Relaxed structures: YRu2Ga2C

In YRu2Ga2C, one Ru atom in 8 was replaced by Fe, Cu or Ag. All runs used one cell of 24 atoms, in which the atoms and the lattice relaxed.

YRu2Ga2C (P4/mmm), relaxed in r2SCAN+rVV10:
{"group": "P4/mmm", "cell": {"a": 4.066, "c": 5.479}, "sites": [["C", "1b", 0, 0, 0.5], ["Ga", "2h", 0.5, 0.5, 0.2189], ["Ru", "2e", 0, 0.5, 0.5], ["Y", "1a", 0, 0, 0]]}

YRu2Ga2C (P4/mmm), relaxed in HSE06:
{"group": "P4/mmm", "cell": {"a": 4.055, "c": 5.527}, "sites": [["C", "1b", 0, 0, 0.5], ["Ga", "2h", 0.5, 0.5, 0.2216], ["Ru", "2e", 0, 0.5, 0.5], ["Y", "1a", 0, 0, 0]]}

YRu2Ga2C (P4/mmm), relaxed in HSE12s:
{"group": "P4/mmm", "cell": {"a": 4.049, "c": 5.516}, "sites": [["C", "1b", 0, 0, 0.5], ["Ga", "2h", 0.5, 0.5, 0.2228], ["Ru", "2e", 0, 0.5, 0.5], ["Y", "1a", 0, 0, 0]]}

Fe substituting for Ru in YRu2Ga2C (P4/mmm), 1 in 8, relaxed in r2SCAN:
{"group": "Immm", "cell": {"a": 8.076, "b": 8.116, "c": 11.005}, "sites": [["C", "4e", 0.2407, 0, 0], ["C", "4f", 0.2492, 0.5, 0], ["Fe", "2a", 0, 0, 0], ["Ga", "8l", 0, 0.2417, 0.1397], ["Ga", "8l", 0, 0.2516, 0.3595], ["Ru", "2b", 0, 0.5, 0.5], ["Ru", "2c", 0, 0, 0.5], ["Ru", "2d", 0, 0.5, 0], ["Ru", "8n", 0.2476, 0.2454, 0], ["Y", "8m", 0.2473, 0.5, 0.2469]]}

Fe substituting for Ru in YRu2Ga2C (P4/mmm), 1 in 8, relaxed in PBEsol:
{"group": "Immm", "cell": {"a": 8.024, "b": 8.066, "c": 10.938}, "sites": [["C", "4e", 0.2408, 0, 0], ["C", "4f", 0.2493, 0.5, 0], ["Fe", "2a", 0, 0, 0], ["Ga", "8l", 0, 0.2416, 0.14], ["Ga", "8l", 0, 0.2513, 0.3588], ["Ru", "2b", 0, 0.5, 0.5], ["Ru", "2c", 0, 0, 0.5], ["Ru", "2d", 0, 0.5, 0], ["Ru", "8n", 0.2478, 0.2466, 0], ["Y", "8m", 0.2472, 0.5, 0.2474]]}

Fe substituting for Ru in YRu2Ga2C (P4/mmm), 1 in 8, relaxed in r2SCAN+rVV10:
{"group": "Immm", "cell": {"a": 8.058, "b": 8.098, "c": 10.959}, "sites": [["C", "4e", 0.2407, 0, 0], ["C", "4f", 0.2492, 0.5, 0], ["Fe", "2a", 0, 0, 0], ["Ga", "8l", 0, 0.2417, 0.1398], ["Ga", "8l", 0, 0.2515, 0.3593], ["Ru", "2b", 0, 0.5, 0.5], ["Ru", "2c", 0, 0, 0.5], ["Ru", "2d", 0, 0.5, 0], ["Ru", "8n", 0.2477, 0.2456, 0], ["Y", "8m", 0.2473, 0.5, 0.2472]]}

Fe substituting for Ru in YRu2Ga2C (P4/mmm), 1 in 8, relaxed in HSE06:
{"group": "Immm", "cell": {"a": 8.055, "b": 8.069, "c": 11.047}, "sites": [["C", "4e", 0.2423, 0, 0], ["C", "4f", 0.2493, 0.5, 0], ["Fe", "2a", 0, 0, 0], ["Ga", "8l", 0, 0.2405, 0.1378], ["Ga", "8l", 0, 0.252, 0.3606], ["Ru", "2b", 0, 0.5, 0.5], ["Ru", "2c", 0, 0, 0.5], ["Ru", "2d", 0, 0.5, 0], ["Ru", "8n", 0.2484, 0.2441, 0], ["Y", "8m", 0.2465, 0.5, 0.245]]}

Fe substituting for Ru in YRu2Ga2C (P4/mmm), 1 in 8, relaxed in HSE12s:
{"group": "Immm", "cell": {"a": 8.047, "b": 8.063, "c": 11.038}, "sites": [["C", "4g", 0, 0.2494, 0], ["C", "4h", 0, 0.2555, 0.5], ["Fe", "2b", 0, 0.5, 0.5], ["Ga", "8m", 0.2403, 0.5, 0.3629], ["Ga", "8m", 0.2477, 0, 0.361], ["Ru", "2a", 0, 0, 0], ["Ru", "2c", 0, 0, 0.5], ["Ru", "2d", 0, 0.5, 0], ["Ru", "8n", 0.2431, 0.2509, 0.5], ["Y", "8l", 0, 0.2467, 0.2442]]}

Cu substituting for Ru in YRu2Ga2C (P4/mmm), 1 in 8, relaxed in r2SCAN:
{"group": "Immm", "cell": {"a": 8.12, "b": 8.192, "c": 10.96}, "sites": [["C", "4g", 0, 0.2511, 0], ["C", "4h", 0, 0.2518, 0.5], ["Cu", "2b", 0, 0.5, 0.5], ["Ga", "8m", 0.2478, 0.5, 0.3624], ["Ga", "8m", 0.2498, 0, 0.3579], ["Ru", "2a", 0, 0, 0], ["Ru", "2c", 0, 0, 0.5], ["Ru", "2d", 0, 0.5, 0], ["Ru", "8n", 0.2444, 0.2454, 0.5], ["Y", "8l", 0, 0.2468, 0.2459]]}

Cu substituting for Ru in YRu2Ga2C (P4/mmm), 1 in 8, relaxed in PBEsol:
{"group": "Immm", "cell": {"a": 8.071, "b": 8.138, "c": 10.891}, "sites": [["C", "4g", 0, 0.251, 0], ["C", "4h", 0, 0.2522, 0.5], ["Cu", "2b", 0, 0.5, 0.5], ["Ga", "8m", 0.2474, 0.5, 0.3623], ["Ga", "8m", 0.2499, 0.5, 0.1429], ["Ru", "2a", 0, 0, 0], ["Ru", "2c", 0, 0, 0.5], ["Ru", "2d", 0, 0.5, 0], ["Ru", "8n", 0.2454, 0.2451, 0.5], ["Y", "8l", 0, 0.2467, 0.2461]]}

Cu substituting for Ru in YRu2Ga2C (P4/mmm), 1 in 8, relaxed in r2SCAN+rVV10:
{"group": "Immm", "cell": {"a": 8.102, "b": 8.173, "c": 10.915}, "sites": [["C", "4g", 0, 0.2511, 0], ["C", "4h", 0, 0.2521, 0.5], ["Cu", "2b", 0, 0.5, 0.5], ["Ga", "8m", 0.2476, 0.5, 0.3623], ["Ga", "8m", 0.2499, 0, 0.3577], ["Ru", "2a", 0, 0, 0], ["Ru", "2c", 0, 0, 0.5], ["Ru", "2d", 0, 0.5, 0], ["Ru", "8n", 0.2447, 0.2454, 0.5], ["Y", "8l", 0, 0.2469, 0.2463]]}

Cu substituting for Ru in YRu2Ga2C (P4/mmm), 1 in 8, relaxed in HSE06:
{"group": "Immm", "cell": {"a": 8.079, "b": 8.163, "c": 11.002}, "sites": [["C", "4g", 0, 0.2516, 0], ["C", "4h", 0, 0.251, 0.5], ["Cu", "2b", 0, 0.5, 0.5], ["Ga", "8m", 0.2488, 0.5, 0.3626], ["Ga", "8m", 0.2493, 0, 0.3594], ["Ru", "2a", 0, 0, 0], ["Ru", "2c", 0, 0, 0.5], ["Ru", "2d", 0, 0.5, 0], ["Ru", "8n", 0.2442, 0.2463, 0.5], ["Y", "8l", 0, 0.2463, 0.2452]]}

Cu substituting for Ru in YRu2Ga2C (P4/mmm), 1 in 8, relaxed in HSE12s:
{"group": "Immm", "cell": {"a": 8.064, "b": 8.152, "c": 10.992}, "sites": [["C", "4g", 0, 0.2515, 0], ["C", "4h", 0, 0.2509, 0.5], ["Cu", "2b", 0, 0.5, 0.5], ["Ga", "8m", 0.249, 0, 0.3602], ["Ga", "8m", 0.2491, 0.5, 0.3628], ["Ru", "2a", 0, 0, 0], ["Ru", "2c", 0, 0, 0.5], ["Ru", "2d", 0, 0.5, 0], ["Ru", "8n", 0.2437, 0.2466, 0.5], ["Y", "8l", 0, 0.2464, 0.245]]}

Ag substituting for Ru in YRu2Ga2C (P4/mmm), 1 in 8, relaxed in r2SCAN:
{"group": "Immm", "cell": {"a": 8.141, "b": 8.319, "c": 10.978}, "sites": [["Ag", "2b", 0, 0.5, 0.5], ["C", "4g", 0, 0.2525, 0], ["C", "4h", 0, 0.2408, 0.5], ["Ga", "8m", 0.2424, 0, 0.1395], ["Ga", "8m", 0.2482, 0.5, 0.142], ["Ru", "2a", 0, 0, 0], ["Ru", "2c", 0, 0, 0.5], ["Ru", "2d", 0, 0.5, 0], ["Ru", "8n", 0.2481, 0.2415, 0.5], ["Y", "8l", 0, 0.248, 0.2476]]}

Ag substituting for Ru in YRu2Ga2C (P4/mmm), 1 in 8, relaxed in PBEsol:
{"group": "Immm", "cell": {"a": 8.098, "b": 8.25, "c": 10.913}, "sites": [["Ag", "2b", 0, 0.5, 0.5], ["C", "4g", 0, 0.2521, 0], ["C", "4h", 0, 0.242, 0.5], ["Ga", "8m", 0.2427, 0, 0.1397], ["Ga", "8m", 0.2481, 0.5, 0.1426], ["Ru", "2a", 0, 0, 0], ["Ru", "2c", 0, 0, 0.5], ["Ru", "2d", 0, 0.5, 0], ["Ru", "8n", 0.2484, 0.2418, 0.5], ["Y", "8l", 0, 0.2479, 0.2476]]}

Ag substituting for Ru in YRu2Ga2C (P4/mmm), 1 in 8, relaxed in r2SCAN+rVV10:
{"group": "Immm", "cell": {"a": 8.125, "b": 8.296, "c": 10.933}, "sites": [["Ag", "2b", 0, 0.5, 0.5], ["C", "4g", 0, 0.2524, 0], ["C", "4h", 0, 0.2412, 0.5], ["Ga", "8m", 0.2426, 0, 0.1396], ["Ga", "8m", 0.2481, 0.5, 0.1422], ["Ru", "2a", 0, 0, 0], ["Ru", "2c", 0, 0, 0.5], ["Ru", "2d", 0, 0.5, 0], ["Ru", "8n", 0.2483, 0.2417, 0.5], ["Y", "8l", 0, 0.248, 0.2479]]}

Ag substituting for Ru in YRu2Ga2C (P4/mmm), 1 in 8, relaxed in HSE06:
{"group": "Immm", "cell": {"a": 8.097, "b": 8.285, "c": 11.02}, "sites": [["Ag", "2b", 0, 0.5, 0.5], ["C", "4g", 0, 0.2531, 0], ["C", "4h", 0, 0.2404, 0.5], ["Ga", "8m", 0.2417, 0, 0.1391], ["Ga", "8m", 0.2484, 0.5, 0.1406], ["Ru", "2a", 0, 0, 0], ["Ru", "2c", 0, 0, 0.5], ["Ru", "2d", 0, 0.5, 0], ["Ru", "8n", 0.2485, 0.2423, 0.5], ["Y", "8l", 0, 0.2481, 0.2476]]}

Ag substituting for Ru in YRu2Ga2C (P4/mmm), 1 in 8, relaxed in HSE12s:
{"group": "Immm", "cell": {"a": 8.079, "b": 8.274, "c": 11.009}, "sites": [["Ag", "2b", 0, 0.5, 0.5], ["C", "4g", 0, 0.2531, 0], ["C", "4h", 0, 0.2402, 0.5], ["Ga", "8m", 0.2414, 0, 0.139], ["Ga", "8m", 0.2485, 0.5, 0.1399], ["Ru", "2a", 0, 0, 0], ["Ru", "2c", 0, 0, 0.5], ["Ru", "2d", 0, 0.5, 0], ["Ru", "8n", 0.2487, 0.2427, 0.5], ["Y", "8l", 0, 0.2482, 0.2478]]}
